Relaxed structures: GaP

In GaP, one Ga atom in 18 was replaced by Mg, Ru or Pb. All runs used one cell of 36 atoms, in which the atoms and the lattice relaxed.

Mg substituting for Ga in GaP (P3m1), 1 in 18, spin-polarized, relaxed in PBE:
{"group": "R3m", "cell": {"a": 11.681, "c": 19.235}, "sites": [["Ga", "3a", 0, 0, 0.6112], ["Ga", "3a", 0, 0, 0.945], ["Ga", "9b", 0.1081, 0.554, 0.7774], ["Ga", "9b", 0.1104, 0.2208, 0.4463], ["Ga", "9b", 0.1107, 0.5553, 0.4447], ["Ga", "18c", 0.0016, 0.3339, 0.2775], ["Mg", "3a", 0, 0, 0.2777], ["P", "3a", 0, 0, 0.0698], ["P", "3a", 0, 0, 0.4072], ["P", "3a", 0, 0, 0.7362], ["P", "9b", 0.1025, 0.5512, 0.9001], ["P", "9b", 0.11, 0.555, 0.2371], ["P", "9b", 0.1106, 0.5553, 0.5696], ["P", "18c", 0.0001, 0.3346, 0.0687]]}

Ru substituting for Ga in GaP (P3m1), 1 in 18, spin-polarized, relaxed in PBE:
{"group": "R3m", "cell": {"a": 11.635, "c": 19.126}, "sites": [["Ga", "3a", 0, 0, 0.6111], ["Ga", "3a", 0, 0, 0.9452], ["Ga", "9b", 0.1102, 0.2203, 0.4432], ["Ga", "9b", 0.1109, 0.2219, 0.7782], ["Ga", "9b", 0.1109, 0.2219, 0.1123], ["Ga", "18c", 0.0006, 0.3336, 0.9449], ["P", "3a", 0, 0, 0.0697], ["P", "3a", 0, 0, 0.3952], ["P", "3a", 0, 0, 0.7358], ["P", "9b", 0.1072, 0.2145, 0.2385], ["P", "9b", 0.1106, 0.2211, 0.5683], ["P", "9b", 0.111, 0.2221, 0.9029], ["P", "18c", 0.0004, 0.3336, 0.7363], ["Ru", "3a", 0, 0, 0.2753]]}

Pb substituting for Ga in GaP (P3m1), 1 in 18, spin-polarized, relaxed in PBE:
{"group": "R3m", "cell": {"a": 11.754, "c": 19.314}, "sites": [["Ga", "3a", 0, 0, 0.2781], ["Ga", "3a", 0, 0, 0.6117], ["Ga", "9b", 0.1071, 0.5536, 0.4416], ["Ga", "9b", 0.1083, 0.5541, 0.7805], ["Ga", "9b", 0.111, 0.5555, 0.1113], ["Ga", "18c", 0.0031, 0.3334, 0.2781], ["P", "3a", 0, 0, 0.082], ["P", "3a", 0, 0, 0.403], ["P", "3a", 0, 0, 0.7371], ["P", "9b", 0.0863, 0.5431, 0.564], ["P", "9b", 0.1101, 0.555, 0.9042], ["P", "9b", 0.1108, 0.5554, 0.2363], ["P", "18c", 0.0016, 0.3337, 0.0688], ["Pb", "3a", 0, 0, 0.9429]]}
